Trigonal MgCdHg8Se10 from first principles

This crystal was built from MgCdZn8O10 (P3m1; itself made from MgZn4O5 by substitution) by replacing O by Se, then replacing Zn by Hg.

Method
Structure relaxed by r2SCAN in the program VASP. Relaxed separately: PBEsol (VASP) and the machine-learned potential MACE-MPA-0.

Computing times, on virtual CPUs of a shared server
Method | k-points | One run
r2SCAN (VASP) | 5×5×1 | not given
r2SCAN (GPAW) | 5×5×1 | 46 min on 8 CPUs
PBEsol (VASP) | 5×5×1 | not given
MACE-MPA-0 | n/a | under 1 s on 1 CPU
One run is the wall time to compute the 20-atom cell from scratch, at fixed geometry with those k-points, plus any analysis of its bands, orbitals and charges, which differs between methods.

Structure
The crystal is trigonal (P3m1). Its primitive cell in POSCAR format:
MgCdHg8Se10
1.0
2.1809 0 3.7774
-4.3618 0 0
0 -35.5879 0
Se Mg Hg Cd
10 1 8 1
Direct
0 0 0.9023
0 0 0.7003
0 0 0.4983
0 0 0.2957
0 0 0.1023
0.3333 0.6667 0.8013
0.3333 0.6667 0.5993
0.3333 0.6667 0.3973
0.3333 0.6667 0.2034
0.3333 0.6667 0.0032
0.3333 0.6667 0.276
0 0 0.9777
0 0 0.7757
0 0 0.5736
0 0 0.3712
0 0 0.1777
0.3333 0.6667 0.8768
0.3333 0.6667 0.6747
0.3333 0.6667 0.4726
0.3333 0.6667 0.0783

Mg has 4 Se at 2.58 to 2.61 Å; Cd has 4 Se at 2.66 to 2.67 Å; Hg has 4 Se at 2.68 to 2.69 Å.

Properties
Property | Method and value
Formation energy (eV/atom) | r2SCAN gives −0.403, PBEsol gives −0.325, MACE-MPA-0 gives −0.357
Volume per atom (Å³) | r2SCAN gives 29.32, PBEsol gives 28.71, MACE-MPA-0 gives 30.59
Bulk modulus (GPa) | MACE-MPA-0 gives 40

It has no band gap in r2SCAN. mBJ in the program VASP has no result, as it failed a test of convergence.

Stability
At 0 K, MACE-MPA-0 finds no imaginary vibration in a supercell of 80 atoms.